Tetragonal VIr2Rh from first principles

This crystal was built from VIr3 (Pm-3m) by replacing 33.3% of the Ir by Rh in an ordered pattern.

Method
We optimised the atoms and lattice with plane-wave r2SCAN in our DFT code, keeping the symmetry. For comparison we relaxed it with the hybrid HSE06 (our DFT code), PBEsol (our DFT code) and the machine-learned potential PET-OMAD-S.

Computing times, on virtual CPUs of a shared AMD EPYC server
Method | k-points | One run
r2SCAN (our DFT code) | 10×10×10 | 29 s on 1 CPU
r2SCAN (VASP) | 10×10×10 | not given
PBEsol (our DFT code) | 10×10×10 | 20 s on 1 CPU
r2SCAN+SOC (our DFT code) | 10×10×10 | 85 s on 2 CPUs
HSE06 (our DFT code) | 8×8×8 | 50 s on 2 CPUs
PET-OMAD-S | n/a | under 1 s on 1 CPU
PBEsol+DMFT (w2dynamics) | 12×12×12 | not given
One run is the wall time to compute the 4-atom cell from scratch, at fixed geometry with those k-points, plus any analysis of its bands, orbitals and charges, which differs between methods. DMFT's k-points and times are for primitive cells, which can have fewer atoms, and one run covers its bands and all the iterations of its loop.

HSE06 tends to make a metal's bands too wide and its moments too large, so a GGA is often nearer to measurement. The density of states is a broadened average over interpolated bands, and can be 20% or more from the value at the Fermi level itself.

Structure
The crystal is tetragonal (P4/mmm). Its primitive cell in extended XYZ format, in Å:
4
Lattice="-2.6929 0 2.6929 2.6929 0 2.6929 0 3.7743 0" pbc="T T T"
V 0 0 0
Ir -1.346 1.887 1.346
Ir 1.346 1.887 1.346
Rh 0 0 2.693

Properties
Property | Method and value
Formation energy (eV/atom) | r2SCAN gives −0.501, HSE06 gives −0.569, PBEsol gives −0.467, PET-OMAD-S gives −0.463
Volume per atom (Å³) | r2SCAN gives 13.69, HSE06 gives 13.47, PBEsol gives 13.51, PET-OMAD-S gives 13.51
Bulk modulus (GPa) | HSE06 gives 345, PBEsol gives 333, PET-OMAD-S gives 300
Density of states at E_F (states/eV per atom) | r2SCAN gives 0.48, HSE06 gives 0.34, PBEsol gives 0.54
Shear modulus (GPa) | HSE06 gives 234, PBEsol gives 218, PET-OMAD-S gives 197
Debye temperature from elasticity (K) | HSE06 gives 520, PBEsol gives 502, PET-OMAD-S gives 478
Highest phonon at Γ (cm⁻¹) | r2SCAN gives 224, HSE06 gives 241, PBEsol gives 225, PET-OMAD-S gives 227

It has no band gap in r2SCAN, and the states at the Fermi level are mainly Ir d and V d. It has none in HSE06 either. Dynamical mean-field theory (PBEsol+DMFT in w2dynamics; U = 4.5 eV and J = 0.67 eV on Rh d; U = 4.9 eV and J = 0.64 eV on V d) describes the paramagnet at 600 K. Such results depend on U and J. The paramagnet is a Fermi liquid. It has a mass enhancement of 1.1 and no large unscreened d moment.

Stability
At 0 K, r2SCAN finds no imaginary vibration at the zone centre.